AgAuClBr (P4/mmm)

AgAuClBr was derived from AgTlClBr (P4/mmm; itself made from TlBr by substitution) by replacing Tl by Au.

We optimised the atoms and lattice with plane-wave PBE in GPAW, keeping the symmetry. We then ran all-electron LDA (FLEUR) on the result. For comparison we relaxed it with the machine-learned potential PET-MAD-S 1.6.

Computing times, on virtual CPUs of a shared server
Method | k-points | One run
PBE (GPAW) | 8×8×6 | 3.3 min on 2 CPUs
LDA (FLEUR) | 8×8×6 | not given
LAK (VASP) | 8×8×6 | not given
HSEsol (VASP) | 4×4×3 | not given
PET-MAD-S 1.6 | n/a | under 1 s on 1 CPU
One run is the wall time to compute the 4-atom cell from scratch, at fixed geometry with those k-points, plus any analysis of its bands, orbitals and charges, which differs between methods.

A machine-learned potential finds that this structure, once disturbed, distorts and gains at least 142 meV per atom. Relaxed with PBE (VASP) in place of PBE (GPAW), this cell has proportions that differ by 2%, so its geometry is uncertain. The density of states is a broadened average over interpolated bands, and can be 20% or more from the value at the Fermi level itself. The formation energy's elemental references include the Br2 molecule. The Fermi velocity is from interpolated bands, which at times puts it 10 to 20% too low.

Formation energy (eV/atom): PBE gives −0.150, PET-MAD-S 1.6 gives −0.261
Volume per atom (Å³): PBE gives 23.86, PET-MAD-S 1.6 gives 23.61
Bulk modulus (GPa): PET-MAD-S 1.6 gives 41
Density of states at E_F (states/eV per atom): PBE gives 0.15, LDA gives 0.15
Highest phonon at Γ (cm⁻¹): PET-MAD-S 1.6 gives 140
Mean Fermi velocity (10⁵ m/s): LDA gives 7.1

It has no band gap in PBE, and the states at the Fermi level are mainly Au d, Br p and Au s. Local-orbital LDA in the program SIESTA disagrees on the volume per atom, giving 20.87 Å³.

At 0 K, local-orbital LDA in the program SIESTA finds almost no stiffness against one strain.

The crystal is tetragonal (P4/mmm). Its primitive cell in extended XYZ format, in Å:
4
Lattice="3.9363 0 0 0 3.9363 0 0 0 6.1605" pbc="T T T"
Cl 1.968 1.968 0
Br 0 0 3.08
Ag 0 0 0
Au 1.968 1.968 3.08